Relaxed structures: InN

One point defect at a time was put into strained InN: In interstitial; H interstitial. The perfect cell has 32 atoms. Its lattice was held, and the atoms relaxed.

InN (I4/mmm), under -0.75% of biaxial strain in the (001) plane, relaxed in PBE (VASP):
{"group": "I4/mmm", "cell": {"a": 3.304, "c": 4.741}, "sites": [["In", "2a", 0, 0, 0], ["N", "2b", 0, 0, 0.5]]}

A neutral In interstitial in InN (I4/mmm), under -0.75% of biaxial strain in the (001) plane, 32-atom cell, relaxed in PBE (VASP):
{"group": "I-42m", "cell": {"a": 9.346, "c": 9.482}, "sites": [["In", "2b", 0, 0, 0.5], ["In", "8i", 0.1186, 0.1186, 0.1258], ["In", "8i", 0.1586, 0.1586, 0.6634], ["In", "16j", 0.1175, 0.3724, 0.3831], ["N", "8i", 0.126, 0.126, 0.8873], ["N", "8i", 0.1348, 0.1348, 0.3608], ["N", "16j", 0.1143, 0.3741, 0.1251]]}

A neutral H interstitial in InN (I4/mmm), under -0.75% of biaxial strain in the (001) plane, 32-atom cell, relaxed in PBE (VASP):
33
Lattice="6.6085 0 -4.741 6.6085 0 4.741 0 -6.6085 -4.741" pbc="T T T"
N 3.318 -6.601 -7.114
N 6.595 -6.601 -7.114
N 8.295 -4.974 -4.762
N 4.956 -4.878 -4.767
In 6.731 -3.375 -4.794
In 3.292 -6.593 -4.727
In 6.621 -6.593 -4.727
In 9.894 -6.581 -4.746
H 4.956 -2.195 -4.221
N 3.302 -6.585 -2.398
N 6.611 -6.585 -2.398
In 1.663 -4.961 -2.385
In 8.25 -4.961 -2.385
In 4.956 -4.922 -2.397
In 11.565 -4.941 -2.38
N 0.017 -3.299 -2.378
N 3.334 -3.251 -2.437
N 6.579 -3.251 -2.437
N 9.896 -3.299 -2.378
In 8.251 -1.639 -2.389
In 4.956 -1.596 -2.173
N 11.565 -1.451 -0.186
In 9.791 -3.375 -0.053
In 6.627 -6.581 -0.005
N 8.226 -4.974 -0.021
N 4.956 -4.92 -0.021
In 3.313 -3.306 0.004
In 6.6 -3.306 0.004
N 1.654 -1.656 -0.023
N 8.259 -1.656 -0.023
N 4.956 -1.628 0.045
In 4.956 -1.652 2.322
In 8.27 -1.639 2.352
